Relaxed structures: MoSeTe

The amount of Nb in MoSeTe was varied, by putting it in place of one Mo atom (next to 3 Se and 3 Te) in cells of 36 and 12 atoms. In each cell the atoms and the lattice relaxed.

Nb substituting for Mo (next to 3 Se and 3 Te) in MoSeTe (P-6m2), 8.33% Nb, spin-polarized, relaxed in rev-vdW-DF2 (VASP):
{"group": "P31m", "cell": {"a": 5.946, "c": 26.93}, "sites": [["Mo", "1a", 0, 0, 0.2343], ["Mo", "2b", "1/3", "2/3", 0.2343], ["Mo", "2b", "1/3", "2/3", 0.766], ["Mo", "3c", 0, 0.333, 0.4999], ["Mo", "3c", 0, 0.3332, 0.9998], ["Nb", "1a", 0, 0, 0.7669], ["Se", "1a", 0, 0, 0.0605], ["Se", "1a", 0, 0, 0.9391], ["Se", "2b", "1/3", "2/3", 0.0604], ["Se", "2b", "1/3", "2/3", 0.9392], ["Se", "3c", 0, 0.3333, 0.1744], ["Se", "3c", 0, 0.3405, 0.8261], ["Te", "1a", 0, 0, 0.431], ["Te", "1a", 0, 0, 0.569], ["Te", "2b", "1/3", "2/3", 0.4311], ["Te", "2b", "1/3", "2/3", 0.5688], ["Te", "3c", 0, 0.3333, 0.3038], ["Te", "3c", 0, 0.3381, 0.6958]]}

Nb substituting for Mo (next to 3 Se and 3 Te) in MoSeTe (P-6m2), 25% Nb, spin-polarized, relaxed in rev-vdW-DF2 (VASP):
12
Lattice="3.4508 0 0 -1.7254 2.9885 0 0 0 27.0026" pbc="T T T"
Mo 0 1.992 0.025
Se 0 0 1.651
Se 0 1.992 4.726
Mo 0 0 6.333
Te 0 1.992 8.196
Te 0 0 11.625
Mo 0 1.992 13.47
Te 0 0 15.321
Te 0 1.992 18.733
Nb 0 0 20.695
Se 0 1.992 22.34
Se 0 0 25.4
